Hexagonal CaAg3B from first principles

CaAg3B was derived from CaPt3B (P-6m2) by replacing Pt by Ag.

r2SCAN: meta-GGA DFT (our DFT code), gave the structure
PBEsol: plane-wave DFT (our DFT code), relaxed for itself

Computing times, on virtual CPUs of a shared AMD EPYC server
Method | k-points | One run
r2SCAN (our DFT code) | 9×9×14 | 59 s on 1 CPU
PBEsol (our DFT code) | 9×9×14 | 30 s on 1 CPU
OFR2 (VASP) | 9×9×14 | not given
r2SCAN+SOC (our DFT code) | 9×9×14 | 2.1 min on 1 CPU
HSE06 (our DFT code) | 7×7×11 | 52 s on 6 CPUs
One run is the wall time to compute the 5-atom cell from scratch, at fixed geometry with those k-points, plus any analysis of its bands, orbitals and charges, which differs between methods.

A machine-learned potential finds that this structure, once disturbed, distorts and gains at least 33 meV per atom. The plasma energy is the unscreened one, from the bands' slopes on the Fermi surface, which was sampled on a fine grid of its own, and not on the k-mesh. It is not the plasmon's energy, which is shifted by transitions between bands. Among metals that have been measured, Drude fits to optical data mostly come within 10% of such values for simple and noble metals. They are up to about 40% lower for transition metals and their compounds, and lower still for strongly correlated ones. The mean over directions is a root mean square, and can be far from the value in any one direction: here the values in the basal plane and along c differ by a factor of up to 1.8. The product ρλ of resistivity and mean free path follows from the Fermi surface alone, which was sampled on a fine grid of its own, and not on the k-mesh. It assumes one mean free path λ for all electrons, and gives neither ρ nor λ by itself. The smaller it is, the less resistivity a thin film's or wire's surfaces add. As a guide to real films it is rough: among metals that have been measured, fits to resistivity against thickness match it for some, and are larger for most, at times tenfold. The mean over directions is a harmonic one, and can be far from the value in any one direction: here the values in the basal plane and along c differ by a factor of up to 2.6.

The crystal is hexagonal (P-6m2). Its primitive cell in fractional coordinates:
a, b, c = 5.566, 5.566, 3.443 Å; α, β, γ = 90°, 90°, 120°
B 0.3333 0.6667 0
Ca 0 0 0
Ag 0.5006 0.4994 0.5
Ag 0.9987 0.4994 0.5
Ag 0.5006 0.0013 0.5

Property | Method and value
Formation energy (eV/atom) | r2SCAN gives 0.285, PBEsol gives 0.242
Volume per atom (Å³) | r2SCAN gives 18.47, PBEsol gives 17.79
Drude plasma energy (mean over directions), in eV | r2SCAN gives 5.39, PBEsol gives 5.57
Resistivity times mean free path, ρλ (mean over directions), in 10⁻¹⁶ Ω m² | r2SCAN gives 13.9, PBEsol gives 12.7

It has no band gap in r2SCAN. It has none in HSE06 either.

At 0 K, PBEsol finds no imaginary vibration at the zone centre, though the machine-learned potential MACE-MPA-0 finds it unstable, with imaginary vibration in a supercell of 80 atoms (down to 54i cm⁻¹). In r2SCAN it is unstable against its elements.